Orthorhombic Tl2SeS from first principles

This crystal was modelled from TlSe (I4/mcm) by replacing 50% of the Se by S in an ordered pattern.

Structure relaxed by r2SCAN in our DFT code. Also run on that structure: the hybrid HSE06 (VASP). Relaxed separately: PBEsol (our DFT code).

Computing times, on virtual CPUs of a shared Intel Xeon (Granite Rapids) server
Method | k-points | One run
r2SCAN (our DFT code) | 5×5×5 | 3.3 min on 1 CPU
r2SCAN (VASP) | 5×5×5 | not given
PBEsol (our DFT code) | 5×5×5 | 1.9 min on 1 CPU
LAK (VASP) | 5×5×5 | not given
HSE06 (VASP) | 3×3×3 | not given
One run is the wall time to compute the 8-atom cell from scratch, at fixed geometry with those k-points, plus any analysis of its bands, orbitals and charges, which differs between methods.

Spin-orbit coupling is left out of the properties listed below, though the crystal holds Tl. The formation energy's elemental references include the S8 molecule.

The crystal is orthorhombic (Ima2). Its primitive cell in JSON:
{"lattice_angstrom": [[-4.0134, 4.0105, 3.4943], [4.0134, -4.0105, 3.4943], [4.0134, 4.0105, -3.4943]], "species": ["S", "S", "Se", "Se", "Tl", "Tl", "Tl", "Tl"], "fractional": [[0.1715, 0.6685, 0.84], [0.6715, 0.8315, 0.503], [0.3229, 0.1789, 0.5018], [0.8229, 0.3211, 0.144], [0.7504, 0.75, 0.0004], [0.2504, 0.25, 0.0004], [0.7552, 0.25, 0.5052], [0.2552, 0.75, 0.5052]]}

At 0 K, PBEsol finds a vibration that is very soft or unstable. Its r2SCAN energy of mixing from TlSe and TlS in the I4/mcm structure is +4 meV/atom.

Band gap (eV): r2SCAN gives 0.60, HSE06 gives 1.02, PBEsol gives 0.00
Formation energy (eV/atom): r2SCAN gives −0.356, PBEsol gives −0.232
Volume per atom (Å³): r2SCAN gives 28.12, PBEsol gives 26.49
Harmonic-mean electron mass (m_e): r2SCAN gives 0.270

In r2SCAN the gap is indirect; the valence edge is mainly Se p, S p and Tl s.